Tetragonal Sc10HfZrAg8 from first principles

This crystal was derived from Sc5HfCu4 (P4/mmm) by replacing Cu by Ag, then replacing 50% of the Hf by Zr in an ordered pattern.

The geometry is from r2SCAN (our DFT code, 500 eV cutoff) under symmetry constraints. Single-point runs followed with BEEF-vdW (VASP). Values from PBEsol (our DFT code) and the machine-learned potential PET-MAD-S 1.6 follow a separate relaxation.

Computing times, on virtual CPUs of a shared AMD EPYC server
Method | k-points | One run
r2SCAN (our DFT code) | 7×7×7 | 3.3 min on 2 CPUs
r2SCAN (VASP) | 7×7×7 | not given
PBEsol (our DFT code) | 7×7×7 | 1.8 min on 2 CPUs
BEEF-vdW (VASP) | 7×7×7 | not given
PET-MAD-S 1.6 | n/a | under 1 s on 1 CPU
One run is the wall time to compute the 20-atom cell from scratch, at fixed geometry with those k-points, plus any analysis of its bands, orbitals and charges, which differs between methods.

BEEF-vdW is a GGA with nonlocal correlation for dispersion forces, fitted with surface chemistry in mind. The density of states is a broadened average over interpolated bands, and can be 20% or more from the value at the Fermi level itself.

Tetragonal, I4/mmm (No. 139), with a = 4.733 Å, c = 36.855 Å
Sc 4d (0, 1/2, 1/4), 8g (0, 1/2, 0.1547), 8g (0, 1/2, 0.0582)
Ag 4e (0, 0, 0.2973), 4e (0, 0, 0.2026), 4e (0, 0, 0.3933), 4e (0, 0, 0.1067)
Zr 2b (0, 0, 1/2)
Hf 2a (0, 0, 0)

Method | Formation energy (eV/atom) | Volume per atom (Å³) | Bulk modulus (GPa) | Density of states within 0.4 eV of E_F (states/eV per atom)
r2SCAN | −0.216 | 20.64 | n/a | 0.95
PBEsol | −0.235 | 19.94 | n/a | 1.08
PET-MAD-S 1.6 | −0.210 | 20.76 | 74 | n/a
BEEF-vdW | n/a | n/a | n/a | 1.17

It has no band gap in r2SCAN.

At 0 K, PET-MAD-S 1.6 finds no imaginary vibration in a supercell of 80 atoms.